Crystal record: Sr4Gd3Cu3 (P63mc)

The starting structure is that of Sr7Ag3 (P63mc), with the Sr on one of its sites replaced by Gd, and Ag replaced by Cu.

Method
VASP relaxed the atoms and the lattice in PBE+U, with PBE PAW potentials (Cu, Sr_sv, Gd), a 520 eV cutoff, Gaussian smearing of 0.1 eV, U = 6 eV on Gd f and 3×3×4 k-points along the computed cell's own vectors. The spins are collinear and spin–orbit coupling is left out, so no moment has an orbital part. An atom's moment is the part within a sphere round it, so the atoms' moments needn't add up to the cell's. In a test, a search of spin orders like the one below ended with antiparallel spins for three in four known antiferromagnets, and with parallel ones for seven in eight ferromagnets.

Computing times, on virtual CPUs of a shared Intel Xeon server
Method | k-points | Work | Runs | Total CPU time
PBE+U (VASP) | 3×3×4 | 1 cell of 20 atoms, relaxed | 6 | 55 h
A total includes any relaxation, mostly from another method's geometry, and further runs for band edges, spin states, other properties or references, whose cells and meshes can differ.

The PBE+U formation energy is against the pure elements, each relaxed by the same method, and has no fitted corrections. In a test on known compounds, such values lay typically 0.05 eV per atom from measured enthalpies, and over 0.18 in one case of ten.

Results
Property | Method and value
Net spin moment of the 20-atom cell | PBE+U gives 47.51 μB
Formation energy | PBE+U gives 0.028 eV/atom
Volume | PBE+U gives 32.84 Å³ per atom

In PBE+U the state given has parallel spins, and no gap or one of under 0.1 eV. Its spins started with sizes of 7 μB on Gd. The crystal was first relaxed from a start with parallel spins, and two other patterns of signs were then tried at that geometry. The first state is the one given. The nearest other had antiparallel spins that don't cancel, with a net moment of 32.21 μB for this cell, and lay 10 meV per atom of Gd above it. An order that wasn't tried may lie lower. The relaxation kept the symmetry of the atoms and their starting spins. Any distortions of under 0.02 Å were then averaged out.

As the formation energy is positive, the crystal is unstable against its elements in this method.

Structure
The crystal is hexagonal (P63mc). Its 20-atom cell in fractional coordinates:
a, b, c = 10.541, 10.541, 6.825 Å; α, β, γ = 90°, 90°, 120°
Cu 0.1786 0.3572 0.8455
Cu 0.6428 0.8214 0.8455
Cu 0.1786 0.8214 0.8455
Cu 0.8214 0.6428 0.3455
Cu 0.3572 0.1786 0.3455
Cu 0.8214 0.1786 0.3455
Sr 0.6667 0.3333 0.5548
Sr 0.3333 0.6667 0.0548
Sr 0.4588 0.9176 0.56
Sr 0.0824 0.5412 0.56
Sr 0.4588 0.5412 0.56
Sr 0.5412 0.0824 0.06
Sr 0.9176 0.4588 0.06
Sr 0.5412 0.4588 0.06
Gd 0.8868 0.7736 0.7383
Gd 0.2264 0.1132 0.7383
Gd 0.8868 0.1132 0.7383
Gd 0.1132 0.2264 0.2383
Gd 0.7736 0.8868 0.2383
Gd 0.1132 0.8868 0.2383

Spin moments in μB, in the same order of atoms:
PBE+U: 0.02 0.02 0.02 0.02 0.02 0.02 0.02 0.02 0.02 0.02 0.02 0.02 0.02 0.02 7.09 7.09 7.09 7.09 7.09 7.09